Orthorhombic TaTiCN from first principles

TaTiCN was derived from TaWCN (Pmm2; itself made from WN by substitution) by replacing W by Ti.

How was it computed?
Our DFT code relaxed the cell in r2SCAN, with our DFT code's soft PAW datasets, plane waves to 500 eV, Gaussian smearing of 0.1 eV. A copy was also relaxed with PBEsol (our DFT code).

Computing times, on virtual CPUs of a shared AMD EPYC server
Method | k-points | One run
r2SCAN (our DFT code) | 12×13×7 | 38 s on 1 CPU
PBEsol (our DFT code) | 12×13×7 | 22 s on 1 CPU
r2SCAN-L (VASP) | 12×13×7 | not given
HSE06 (our DFT code) | 10×11×6 | 56 s on 2 CPUs
HSE12 (our DFT code) | 10×11×6 | 78 s on 2 CPUs
RPA@r2SCAN (VASP) | n/a | not given
PBEsol+DMFT (w2dynamics) | 20×18×10 | not given
One run is the wall time to compute the 4-atom cell from scratch, at fixed geometry with those k-points, plus any analysis of its bands, orbitals and charges, which differs between methods. The RPA's time for a cell covers about twenty starts of its program, on the primitive cell and several k-meshes, which count as one run. DMFT's k-points and times are for primitive cells, which can have fewer atoms, and one run covers its bands and all the iterations of its loop.

The formation energy's elemental references include diamond-cubic C. The plasma energy is the unscreened one, from the bands' slopes on the Fermi surface, which was sampled on a fine grid of its own, and not on the k-mesh. It is not the plasmon's energy, which is shifted by transitions between bands. Among metals that have been measured, Drude fits to optical data mostly come within 10% of such values for simple and noble metals. They are up to about 40% lower for transition metals and their compounds, and lower still for strongly correlated ones. The mean over directions is a root mean square. Spin-orbit coupling can matter with Ta: in tests on metals with 5d elements, it lowered the plasma energy by 5% typically and 17% at most. The resistivity is only the part that phonons cause in a perfect, ordered crystal, by the Boltzmann equation with harmonic phonons and no thermal expansion. In tests, half of 74 compounds measured 1.1 to 2 times r2SCAN's value, or 1.2 to 2.1 times PBEsol's, in part from their defects. A quarter measured more, carbides often several times as much, and a few about a third less than was computed. Spin-orbit coupling is left out, and can matter with Ta: in tests with Ta, W, Re, Ir and Pt, leaving it out put the resistivity 4 to 36% low. With a mean free path under about 3 nm a real metal's resistivity begins to saturate. That is left out, and may be why PBEsol puts titanium's and vanadium's about 25% high. Vanadium's is 60% high in r2SCAN, which makes its coupling too strong. The mean over directions is the inverse of the mean conductivity, and is near a polycrystal's value.

Where are the atoms?
data_TaTiCN
_symmetry_space_group_name_H-M 'Pmm2'
_symmetry_Int_Tables_number 25
_cell_length_a 2.794
_cell_length_b 2.973
_cell_length_c 5.18
_cell_angle_alpha 90
_cell_angle_beta 90
_cell_angle_gamma 90
loop_
_atom_site_label
_atom_site_fract_x
_atom_site_fract_y
_atom_site_fract_z
C1 0 0.5 0.6668
N1 0 0 0.1639
Ta1 0.5 0.5 0.9908
Ti1 0.5 0 0.5119

What does the calculation predict?
Formation energy (eV/atom): r2SCAN gives −0.824, PBEsol gives −0.791
Volume per atom (Å³): r2SCAN gives 10.76, PBEsol gives 10.54
Resistivity from phonons at 300 K (mean over directions), in μΩ cm: r2SCAN gives 83.7
Drude plasma energy (mean over directions), in eV: r2SCAN gives 3.79, PBEsol gives 4.08

It has no band gap in r2SCAN, and the states at the Fermi level are mainly Ti d and Ta d. It has none in HSE06 or HSE12 either. Dynamical mean-field theory (PBEsol+DMFT in w2dynamics; U = 4.6 eV and J = 0.57 eV on Ti d; a static U of 6 eV on N p) describes the paramagnet at 600 K. Such results depend on U and J, and some true Mott insulators stay metals. The paramagnet is a Fermi liquid. It has a mass enhancement of 1.1 and no large unscreened d moment.

What is known of its stability?
At 0 K, r2SCAN finds no imaginary vibration in a supercell of 160 atoms. The RPA's numerical error is about 5 meV per atom in a crystal with a clear gap and 15 in one without, or at times three times that, so it doesn't resolve smaller differences. In RPA@r2SCAN (VASP), at the r2SCAN geometry, this crystal's formation energy from the elements is −0.722 eV/atom.